Cd3InTa2Pd18 (I4mm)

This crystal was built from Mg2TaPd9 (P4/mmm) by replacing 75% of the Mg by Cd in an ordered pattern, then replacing Mg by In.

We optimised the atoms and lattice with plane-wave r2SCAN in our DFT code, keeping the symmetry. For comparison we relaxed it with the hybrid HSE06 (our DFT code) and PBEsol (our DFT code).

Computing times, on virtual CPUs of a shared AMD EPYC server
Method | k-points | One run
r2SCAN (our DFT code) | 6×6×6 | 4.1 min on 2 CPUs
r2SCAN (VASP) | 6×6×6 | not given
PBEsol (our DFT code) | 6×6×6 | 2.6 min on 2 CPUs
r2SCAN+SOC (our DFT code) | 6×6×6 | 2.2 min on 8 CPUs
HSE12s (our DFT code) | 6×6×6 | 2.5 min on 16 CPUs
HSE06 (our DFT code) | 6×6×6 | 2.4 min on 16 CPUs
One run is the wall time to compute the 24-atom cell from scratch, at fixed geometry with those k-points, plus any analysis of its bands, orbitals and charges, which differs between methods.

HSE06 tends to make a metal's bands too wide and its moments too large, so a GGA is often nearer to measurement. The density of states is a broadened average over interpolated bands, and can be 20% or more from the value at the Fermi level itself.

data_Cd3InTa2Pd18
_symmetry_space_group_name_H-M 'I4mm'
_symmetry_Int_Tables_number 107
_cell_length_a 5.587
_cell_length_b 5.587
_cell_length_c 24.14
_cell_angle_alpha 90
_cell_angle_beta 90
_cell_angle_gamma 90
loop_
_atom_site_label
_atom_site_fract_x
_atom_site_fract_y
_atom_site_fract_z
Cd1 0 0 0.1667
Cd2 0 0 0.6667
Cd3 0 0 0.3334
In1 0 0 0.8319
Pd1 0 0.5 0.4999
Pd2 0.2499 0.2499 0.2502
Pd3 0 0.5 0.1633
Pd4 0 0.5 0.337
Pd5 0.2498 0.2498 0.0782
Pd6 0.2506 0.2506 0.4217
Ta1 0 0 0.0004
Ta2 0 0 0.5002

Property | Method and value
Formation energy (eV/atom) | r2SCAN gives −0.437, HSE06 gives −0.562, PBEsol gives −0.421
Volume per atom (Å³) | r2SCAN gives 15.70, HSE06 gives 15.74, PBEsol gives 15.34
Density of states within 0.4 eV of E_F (states/eV per atom) | r2SCAN gives 0.58, HSE06 gives 0.34, PBEsol gives 0.66

It has no band gap in r2SCAN, and the states at the Fermi level are mainly Pd d. It has none in HSE12s or HSE06 either.

At 0 K, the machine-learned potential PET-OMAD-S finds no imaginary vibration at the zone centre.